Relaxed structures: SrZrNi4P4

One point defect at a time was put into SrZrNi4P4: P vacancy (site 1 of 2); Ni-on-P antisite (site 1 of 2); O interstitial. The perfect cell has 30 atoms. Its lattice was held, and the atoms relaxed.

A neutral P vacancy (site 1 of 2) in SrZrNi4P4 (C2/m), 30-atom cell, relaxed in PBEsol:
29
Lattice="5.0407 -5.7145 0.0254 -5.0407 -5.7145 -0.0254 2.9317 0 -7.0946" pbc="T T T"
Ni 0.016 -7.616 -6.187
Ni 0.016 -3.813 -6.187
P 1.067 -9.503 -5.767
P 1.059 -5.714 -5.776
Ni 5.118 -5.714 -5.76
P 1.067 -1.926 -5.767
P 3.173 -9.516 -4.859
P 3.173 -1.913 -4.859
P 3.124 -5.714 -4.732
Ni -0.749 -5.714 -4.468
Ni 4.306 -7.647 -4.373
Ni 4.306 -3.782 -4.373
Zr 1.435 -7.622 -3.577
Zr 1.435 -3.807 -3.577
Zr -3.552 -5.714 -3.513
Ni -1.4 -7.61 -2.748
Ni -1.4 -3.819 -2.748
Ni 3.646 -5.714 -2.632
P -0.302 -9.534 -2.254
P -0.153 -5.714 -2.341
P -0.302 -1.895 -2.254
P 1.839 -9.51 -1.398
P 1.839 -1.919 -1.398
Ni -2.131 -5.714 -1.018
Ni 2.965 -7.713 -0.905
Ni 2.965 -3.716 -0.905
Sr 0.075 -7.535 -0.03
Sr 5.013 -5.714 0.019
Sr 0.075 -3.894 -0.03

A neutral Ni-on-P antisite (site 1 of 2) in SrZrNi4P4 (C2/m), 30-atom cell, relaxed in PBEsol:
30
Lattice="5.0407 -5.7145 0.0254 -5.0407 -5.7145 -0.0254 2.9317 0 -7.0946" pbc="T T T"
Sr 2.953 -7.584 -7.085
Sr 2.953 -3.845 -7.085
Ni 0.016 -7.616 -6.146
Ni 0.016 -3.813 -6.146
Ni 5.087 -5.714 -6.002
P 1.067 -9.521 -5.754
P 1.067 -1.908 -5.754
P 1.074 -5.714 -5.725
P 3.178 -9.521 -4.833
P 3.169 -5.714 -4.784
P 3.178 -1.908 -4.833
Ni 4.332 -7.634 -4.38
Ni -0.731 -5.714 -4.424
Ni 4.332 -3.795 -4.38
Zr -3.551 -5.714 -3.562
Zr 1.476 -7.626 -3.545
Zr 1.476 -3.803 -3.545
Ni -1.401 -7.61 -2.718
Ni 3.778 -5.714 -2.698
Ni -1.401 -3.818 -2.718
P -0.269 -9.508 -2.254
P -0.249 -5.714 -2.283
P -0.269 -1.921 -2.254
Ni 1.704 -5.714 -1.525
P 1.848 -9.506 -1.367
P 1.848 -1.923 -1.367
Ni -2.162 -5.714 -1.004
Ni 2.948 -7.664 -0.909
Ni 2.948 -3.765 -0.909
Sr 5.025 -5.714 0.022

A neutral O interstitial in SrZrNi4P4 (C2/m), 30-atom cell, relaxed in PBEsol:
31
Lattice="5.0407 -5.7145 0.0254 -5.0407 -5.7145 -0.0254 2.9317 0 -7.0946" pbc="T T T"
Sr 2.889 -7.573 -7.081
Sr 7.894 -5.653 -7.059
Sr 2.889 -3.733 -7.081
Ni -0.025 -7.56 -6.159
Ni -0.025 -3.746 -6.159
P 1.019 -9.453 -5.782
P 1.02 -5.653 -5.751
P 1.019 -1.853 -5.782
Ni 5.117 -5.653 -5.508
P 3.109 -9.469 -4.85
P 3.109 -1.837 -4.85
P 3.027 -5.653 -4.664
Ni -0.793 -5.653 -4.452
Ni 4.222 -7.602 -4.369
Ni 4.222 -3.704 -4.369
Zr 1.388 -7.559 -3.558
Zr 1.388 -3.747 -3.558
Zr -3.54 -5.653 -3.493
Ni -1.438 -7.572 -2.744
Ni -1.438 -3.734 -2.744
Ni 3.737 -5.653 -2.598
P -0.359 -5.653 -2.352
P -0.222 -9.439 -2.279
P -0.222 -1.867 -2.279
P 1.852 -5.653 -1.558
P 1.83 -9.476 -1.35
P 1.83 -1.83 -1.35
Ni 2.914 -7.612 -1.126
Ni 2.914 -3.694 -1.126
Ni -2.162 -5.653 -0.941
O 1.206 -5.653 -0.092
